Relaxed structures: InSbSe3

Biaxial strain was applied to InSbSe3 in the (0001) plane. Positive strain is tensile. The atoms and the rest of the lattice relaxed, so that the only stress is the imposed one.

InSbSe3 (R3m), relaxed in r2SCAN+D3(BJ) (our DFT code):
{"group": "R3m", "cell": {"a": 4.001, "c": 28.411}, "sites": [["In", "3a", 0, 0, 0.3991], ["Sb", "3a", 0, 0, 0.6027], ["Se", "3a", 0, 0, 0.0034], ["Se", "3a", 0, 0, 0.2156], ["Se", "3a", 0, 0, 0.7792]]}

InSbSe3 (R3m), relaxed in rVV10 (our DFT code):
{"group": "R3m", "cell": {"a": 4.101, "c": 28.177}, "sites": [["In", "3a", 0, 0, 0.4009], ["Sb", "3a", 0, 0, 0.6007], ["Se", "3a", 0, 0, 0.0035], ["Se", "3a", 0, 0, 0.2124], ["Se", "3a", 0, 0, 0.7825]]}

InSbSe3 (R3m), relaxed in LDA (VASP):
{"group": "R3m", "cell": {"a": 3.979, "c": 27.118}, "sites": [["In", "3a", 0, 0, 0.5992], ["Sb", "3a", 0, 0, 0.399], ["Se", "3a", 0, 0, 0.2166], ["Se", "3a", 0, 0, 0.7889], ["Se", "3a", 0, 0, 0.9963]]}

InSbSe3 (R3m), relaxed in PBEsol+D3 (SIESTA):
{"group": "R3m", "cell": {"a": 4.014, "c": 27.023}, "sites": [["In", "3a", 0, 0, 0.4015], ["Sb", "3a", 0, 0, 0.6002], ["Se", "3a", 0, 0, 0.0038], ["Se", "3a", 0, 0, 0.2097], ["Se", "3a", 0, 0, 0.7848]]}

InSbSe3 (R3m), -1.5% biaxial strain in the (0001) plane, relaxed in r2SCAN+D3(BJ) (our DFT code):
{"group": "R3m", "cell": {"a": 3.941, "c": 28.823}, "sites": [["In", "3a", 0, 0, 0.3988], ["Sb", "3a", 0, 0, 0.6028], ["Se", "3a", 0, 0, 0.0036], ["Se", "3a", 0, 0, 0.2155], ["Se", "3a", 0, 0, 0.7794]]}

InSbSe3 (R3m), -1.5% biaxial strain in the (0001) plane, relaxed in rVV10 (our DFT code):
{"group": "R3m", "cell": {"a": 4.039, "c": 28.641}, "sites": [["In", "3a", 0, 0, 0.5995], ["Sb", "3a", 0, 0, 0.399], ["Se", "3a", 0, 0, 0.2176], ["Se", "3a", 0, 0, 0.7875], ["Se", "3a", 0, 0, 0.9963]]}

InSbSe3 (R3m), -1.5% biaxial strain in the (0001) plane, relaxed in LDA (VASP):
{"group": "R3m", "cell": {"a": 3.919, "c": 27.604}, "sites": [["In", "3a", 0, 0, 0.4004], ["Sb", "3a", 0, 0, 0.6012], ["Se", "3a", 0, 0, 0.0038], ["Se", "3a", 0, 0, 0.2112], ["Se", "3a", 0, 0, 0.7834]]}

InSbSe3 (R3m), -1.5% biaxial strain in the (0001) plane, relaxed in PBEsol+D3 (SIESTA):
{"group": "R3m", "cell": {"a": 3.954, "c": 27.533}, "sites": [["In", "3a", 0, 0, 0.4011], ["Sb", "3a", 0, 0, 0.6005], ["Se", "3a", 0, 0, 0.004], ["Se", "3a", 0, 0, 0.2099], ["Se", "3a", 0, 0, 0.7846]]}

InSbSe3 (R3m), -0.75% biaxial strain in the (0001) plane, relaxed in r2SCAN+D3(BJ) (our DFT code):
{"group": "R3m", "cell": {"a": 3.971, "c": 28.616}, "sites": [["In", "3a", 0, 0, 0.399], ["Sb", "3a", 0, 0, 0.6027], ["Se", "3a", 0, 0, 0.0035], ["Se", "3a", 0, 0, 0.2156], ["Se", "3a", 0, 0, 0.7793]]}

InSbSe3 (R3m), -0.75% biaxial strain in the (0001) plane, relaxed in rVV10 (our DFT code):
{"group": "R3m", "cell": {"a": 4.07, "c": 28.411}, "sites": [["In", "3a", 0, 0, 0.4007], ["Sb", "3a", 0, 0, 0.6009], ["Se", "3a", 0, 0, 0.0036], ["Se", "3a", 0, 0, 0.2124], ["Se", "3a", 0, 0, 0.7824]]}

InSbSe3 (R3m), -0.75% biaxial strain in the (0001) plane, relaxed in LDA (VASP):
{"group": "R3m", "cell": {"a": 3.949, "c": 27.361}, "sites": [["In", "3a", 0, 0, 0.4006], ["Sb", "3a", 0, 0, 0.6011], ["Se", "3a", 0, 0, 0.0037], ["Se", "3a", 0, 0, 0.2112], ["Se", "3a", 0, 0, 0.7834]]}

InSbSe3 (R3m), -0.75% biaxial strain in the (0001) plane, relaxed in PBEsol+D3 (SIESTA):
{"group": "R3m", "cell": {"a": 3.984, "c": 27.282}, "sites": [["In", "3a", 0, 0, 0.4013], ["Sb", "3a", 0, 0, 0.6004], ["Se", "3a", 0, 0, 0.0039], ["Se", "3a", 0, 0, 0.2098], ["Se", "3a", 0, 0, 0.7847]]}

InSbSe3 (R3m), +0.75% biaxial strain in the (0001) plane, relaxed in r2SCAN+D3(BJ) (our DFT code):
{"group": "R3m", "cell": {"a": 4.031, "c": 28.189}, "sites": [["In", "3a", 0, 0, 0.6008], ["Sb", "3a", 0, 0, 0.3974], ["Se", "3a", 0, 0, 0.2208], ["Se", "3a", 0, 0, 0.7843], ["Se", "3a", 0, 0, 0.9967]]}

InSbSe3 (R3m), +0.75% biaxial strain in the (0001) plane, relaxed in rVV10 (our DFT code):
{"group": "R3m", "cell": {"a": 4.132, "c": 27.937}, "sites": [["In", "3a", 0, 0, 0.4011], ["Sb", "3a", 0, 0, 0.6006], ["Se", "3a", 0, 0, 0.0034], ["Se", "3a", 0, 0, 0.2123], ["Se", "3a", 0, 0, 0.7826]]}

InSbSe3 (R3m), +0.75% biaxial strain in the (0001) plane, relaxed in LDA (VASP):
{"group": "R3m", "cell": {"a": 4.009, "c": 26.863}, "sites": [["In", "3a", 0, 0, 0.599], ["Sb", "3a", 0, 0, 0.3991], ["Se", "3a", 0, 0, 0.2165], ["Se", "3a", 0, 0, 0.7889], ["Se", "3a", 0, 0, 0.9964]]}

InSbSe3 (R3m), +0.75% biaxial strain in the (0001) plane, relaxed in PBEsol+D3 (SIESTA):
{"group": "R3m", "cell": {"a": 4.044, "c": 26.758}, "sites": [["In", "3a", 0, 0, 0.4018], ["Sb", "3a", 0, 0, 0.6], ["Se", "3a", 0, 0, 0.0037], ["Se", "3a", 0, 0, 0.2096], ["Se", "3a", 0, 0, 0.7849]]}

InSbSe3 (R3m), +1.5% biaxial strain in the (0001) plane, relaxed in r2SCAN+D3(BJ) (our DFT code):
{"group": "R3m", "cell": {"a": 4.061, "c": 27.966}, "sites": [["In", "3a", 0, 0, 0.3994], ["Sb", "3a", 0, 0, 0.6025], ["Se", "3a", 0, 0, 0.0032], ["Se", "3a", 0, 0, 0.2158], ["Se", "3a", 0, 0, 0.7791]]}

InSbSe3 (R3m), +1.5% biaxial strain in the (0001) plane, relaxed in rVV10 (our DFT code):
{"group": "R3m", "cell": {"a": 4.162, "c": 27.696}, "sites": [["In", "3a", 0, 0, 0.5987], ["Sb", "3a", 0, 0, 0.3996], ["Se", "3a", 0, 0, 0.2173], ["Se", "3a", 0, 0, 0.7878], ["Se", "3a", 0, 0, 0.9967]]}

InSbSe3 (R3m), +1.5% biaxial strain in the (0001) plane, relaxed in LDA (VASP):
{"group": "R3m", "cell": {"a": 4.039, "c": 26.608}, "sites": [["In", "3a", 0, 0, 0.5988], ["Sb", "3a", 0, 0, 0.3993], ["Se", "3a", 0, 0, 0.2164], ["Se", "3a", 0, 0, 0.789], ["Se", "3a", 0, 0, 0.9965]]}

InSbSe3 (R3m), +1.5% biaxial strain in the (0001) plane, relaxed in PBEsol+D3 (SIESTA):
{"group": "R3m", "cell": {"a": 4.075, "c": 26.491}, "sites": [["In", "3a", 0, 0, 0.402], ["Sb", "3a", 0, 0, 0.5998], ["Se", "3a", 0, 0, 0.0037], ["Se", "3a", 0, 0, 0.2094], ["Se", "3a", 0, 0, 0.7851]]}

InSbSe3 (R3m), +1.5% biaxial strain in the (0001) plane, other dimensions held, relaxed in r2SCAN+D3(BJ) (our DFT code):
{"group": "R3m", "cell": {"a": 4.061, "c": 28.404}, "sites": [["In", "3a", 0, 0, 0.3987], ["Sb", "3a", 0, 0, 0.6032], ["Se", "3a", 0, 0, 0.0031], ["Se", "3a", 0, 0, 0.2171], ["Se", "3a", 0, 0, 0.7778]]}

InSbSe3 (R3m), +1.5% biaxial strain in the (0001) plane, other dimensions held, relaxed in rVV10 (our DFT code):
{"group": "R3m", "cell": {"a": 4.162, "c": 28.177}, "sites": [["In", "3a", 0, 0, 0.5993], ["Sb", "3a", 0, 0, 0.3989], ["Se", "3a", 0, 0, 0.2186], ["Se", "3a", 0, 0, 0.7864], ["Se", "3a", 0, 0, 0.9968]]}

InSbSe3 (R3m), +1.5% biaxial strain in the (0001) plane, other dimensions held, relaxed in LDA (VASP):
{"group": "R3m", "cell": {"a": 4.039, "c": 27.116}, "sites": [["In", "3a", 0, 0, 0.5995], ["Sb", "3a", 0, 0, 0.3985], ["Se", "3a", 0, 0, 0.218], ["Se", "3a", 0, 0, 0.7874], ["Se", "3a", 0, 0, 0.9967]]}

InSbSe3 (R3m), +1.5% biaxial strain in the (0001) plane, other dimensions held, relaxed in PBEsol+D3 (SIESTA):
{"group": "R3m", "cell": {"a": 4.075, "c": 27.021}, "sites": [["In", "3a", 0, 0, 0.4013], ["Sb", "3a", 0, 0, 0.6006], ["Se", "3a", 0, 0, 0.0035], ["Se", "3a", 0, 0, 0.211], ["Se", "3a", 0, 0, 0.7836]]}
